Relaxed structures: AlB3N4

A uniaxial stress strained AlB3N4 along [110]. Positive strain is tensile. Indices refer to the conventional cell of the ordered crystal (P-4m2). On the cubic axes of the simpler crystal in which B and Al aren't told apart, [110] is of the type <100>. The atoms and the rest of the lattice relaxed, so that the only stress is the imposed one.

AlB3N4 (P-4m2), relaxed in r2SCAN (VASP):
{"group": "P-4m2", "cell": {"a": 2.671, "c": 7.766}, "sites": [["Al", "1c", 0.5, 0.5, 0.5], ["B", "1b", 0.5, 0.5, 0], ["B", "2e", 0, 0, 0.2289], ["N", "2g", 0, 0.5, 0.342], ["N", "2g", 0, 0.5, 0.8861]]}

AlB3N4 (P-4m2), relaxed in WC (Quantum ESPRESSO):
{"group": "P-4m2", "cell": {"a": 2.667, "c": 7.782}, "sites": [["Al", "1c", 0.5, 0.5, 0.5], ["B", "1b", 0.5, 0.5, 0], ["B", "2e", 0, 0, 0.2281], ["N", "2g", 0, 0.5, 0.3402], ["N", "2g", 0, 0.5, 0.8866]]}

AlB3N4 (P-4m2), relaxed in vdW-DF3-opt1 (Quantum ESPRESSO):
{"group": "P-4m2", "cell": {"a": 2.671, "c": 7.789}, "sites": [["Al", "1c", 0.5, 0.5, 0.5], ["B", "1b", 0.5, 0.5, 0], ["B", "2e", 0, 0, 0.2283], ["N", "2g", 0, 0.5, 0.3406], ["N", "2g", 0, 0.5, 0.8865]]}

AlB3N4 (P-4m2), -1.5% uniaxial strain along [110], relaxed in r2SCAN (VASP):
{"group": "C222", "cell": {"a": 3.72, "b": 3.794, "c": 7.788}, "sites": [["Al", "2c", 0, 0.5, 0.5], ["B", "2b", 0, 0.5, 0], ["B", "4i", 0, 0, 0.2289], ["N", "4k", 0.25, 0.25, 0.3419], ["N", "4k", 0.25, 0.25, 0.8861]]}

AlB3N4 (P-4m2), -1.5% uniaxial strain along [110], relaxed in PBEsol (GPAW):
{"group": "C222", "cell": {"a": 3.712, "b": 3.787, "c": 7.803}, "sites": [["Al", "2c", 0, 0.5, 0.5], ["B", "2b", 0, 0.5, 0], ["B", "4i", 0, 0, 0.2277], ["N", "4k", 0.25, 0.25, 0.3395], ["N", "4k", 0.25, 0.25, 0.8867]]}

AlB3N4 (P-4m2), -1.5% uniaxial strain along [110], relaxed in WC (Quantum ESPRESSO):
{"group": "C222", "cell": {"a": 3.715, "b": 3.79, "c": 7.804}, "sites": [["Al", "2c", 0, 0.5, 0.5], ["B", "2b", 0, 0.5, 0], ["B", "4i", 0, 0, 0.2281], ["N", "4k", 0.25, 0.25, 0.3401], ["N", "4k", 0.25, 0.25, 0.8865]]}

AlB3N4 (P-4m2), -1.5% uniaxial strain along [110], relaxed in vdW-DF3-opt1 (Quantum ESPRESSO):
{"group": "C222", "cell": {"a": 3.721, "b": 3.795, "c": 7.811}, "sites": [["Al", "2c", 0, 0.5, 0.5], ["B", "2b", 0, 0.5, 0], ["B", "4i", 0, 0, 0.2282], ["N", "4k", 0.25, 0.25, 0.3405], ["N", "4k", 0.25, 0.25, 0.8865]]}

AlB3N4 (P-4m2), +1.5% uniaxial strain along [110], relaxed in r2SCAN (VASP):
{"group": "C222", "cell": {"a": 3.76, "b": 3.833, "c": 7.746}, "sites": [["Al", "2c", 0, 0.5, 0.5], ["B", "2b", 0, 0.5, 0], ["B", "4i", 0, 0, 0.229], ["N", "4k", 0.25, 0.25, 0.1139], ["N", "4k", 0.25, 0.25, 0.6579]]}

AlB3N4 (P-4m2), +1.5% uniaxial strain along [110], relaxed in PBEsol (GPAW):
{"group": "C222", "cell": {"a": 3.751, "b": 3.825, "c": 7.761}, "sites": [["Al", "2c", 0, 0.5, 0.5], ["B", "2b", 0, 0.5, 0], ["B", "4i", 0, 0, 0.2278], ["N", "4k", 0.25, 0.25, 0.1133], ["N", "4k", 0.25, 0.25, 0.6603]]}

AlB3N4 (P-4m2), +1.5% uniaxial strain along [110], relaxed in WC (Quantum ESPRESSO):
{"group": "C222", "cell": {"a": 3.755, "b": 3.829, "c": 7.762}, "sites": [["Al", "2c", 0, 0.5, 0.5], ["B", "2b", 0, 0.5, 0], ["B", "4i", 0, 0, 0.2281], ["N", "4k", 0.25, 0.25, 0.1135], ["N", "4k", 0.25, 0.25, 0.6597]]}

AlB3N4 (P-4m2), +1.5% uniaxial strain along [110], relaxed in vdW-DF3-opt1 (Quantum ESPRESSO):
{"group": "C222", "cell": {"a": 3.761, "b": 3.834, "c": 7.769}, "sites": [["Al", "2c", 0, 0.5, 0.5], ["B", "2b", 0, 0.5, 0], ["B", "4i", 0, 0, 0.2283], ["N", "4k", 0.25, 0.25, 0.1136], ["N", "4k", 0.25, 0.25, 0.6593]]}

AlB3N4 (P-4m2), +3% uniaxial strain along [110], relaxed in r2SCAN (VASP):
{"group": "C222", "cell": {"a": 3.745, "b": 3.89, "c": 7.729}, "sites": [["Al", "2c", 0, 0.5, 0.5], ["B", "2b", 0, 0.5, 0], ["B", "4i", 0, 0, 0.2291], ["N", "4k", 0.25, 0.25, 0.114], ["N", "4k", 0.25, 0.25, 0.6577]]}

AlB3N4 (P-4m2), +3% uniaxial strain along [110], relaxed in PBEsol (GPAW):
{"group": "C222", "cell": {"a": 3.734, "b": 3.882, "c": 7.743}, "sites": [["Al", "2c", 0, 0.5, 0.5], ["B", "2b", 0, 0.5, 0], ["B", "4i", 0, 0, 0.2278], ["N", "4k", 0.25, 0.25, 0.1133], ["N", "4k", 0.25, 0.25, 0.6602]]}

AlB3N4 (P-4m2), +3% uniaxial strain along [110], relaxed in WC (Quantum ESPRESSO):
{"group": "C222", "cell": {"a": 3.738, "b": 3.885, "c": 7.744}, "sites": [["Al", "2c", 0, 0.5, 0.5], ["B", "2b", 0, 0.5, 0], ["B", "4i", 0, 0, 0.2282], ["N", "4k", 0.25, 0.25, 0.1135], ["N", "4k", 0.25, 0.25, 0.6596]]}

AlB3N4 (P-4m2), +3% uniaxial strain along [110], relaxed in vdW-DF3-opt1 (Quantum ESPRESSO):
{"group": "C222", "cell": {"a": 3.745, "b": 3.891, "c": 7.751}, "sites": [["Al", "2c", 0, 0.5, 0.5], ["B", "2b", 0, 0.5, 0], ["B", "4i", 0, 0, 0.2284], ["N", "4k", 0.25, 0.25, 0.1136], ["N", "4k", 0.25, 0.25, 0.6591]]}

AlB3N4 (P-4m2), +3% uniaxial strain along [110], other dimensions held, relaxed in r2SCAN (VASP):
{"group": "C222", "cell": {"a": 3.777, "b": 3.89, "c": 7.766}, "sites": [["Al", "2c", 0, 0.5, 0.5], ["B", "2b", 0, 0.5, 0], ["B", "4i", 0, 0, 0.2291], ["N", "4k", 0.25, 0.25, 0.114], ["N", "4k", 0.25, 0.25, 0.6576]]}

AlB3N4 (P-4m2), +3% uniaxial strain along [110], other dimensions held, relaxed in PBEsol (GPAW):
{"group": "C222", "cell": {"a": 3.769, "b": 3.882, "c": 7.781}, "sites": [["Al", "2c", 0, 0.5, 0.5], ["B", "2b", 0, 0.5, 0], ["B", "4i", 0, 0, 0.2279], ["N", "4k", 0.25, 0.25, 0.1133], ["N", "4k", 0.25, 0.25, 0.6601]]}

AlB3N4 (P-4m2), +3% uniaxial strain along [110], other dimensions held, relaxed in WC (Quantum ESPRESSO):
{"group": "C222", "cell": {"a": 3.772, "b": 3.885, "c": 7.782}, "sites": [["Al", "2c", 0, 0.5, 0.5], ["B", "2b", 0, 0.5, 0], ["B", "4i", 0, 0, 0.2282], ["N", "4k", 0.25, 0.25, 0.1135], ["N", "4k", 0.25, 0.25, 0.6595]]}

AlB3N4 (P-4m2), +3% uniaxial strain along [110], other dimensions held, relaxed in vdW-DF3-opt1 (Quantum ESPRESSO):
{"group": "C222", "cell": {"a": 3.778, "b": 3.891, "c": 7.789}, "sites": [["Al", "2c", 0, 0.5, 0.5], ["B", "2b", 0, 0.5, 0], ["B", "4i", 0, 0, 0.2284], ["N", "4k", 0.25, 0.25, 0.1136], ["N", "4k", 0.25, 0.25, 0.659]]}
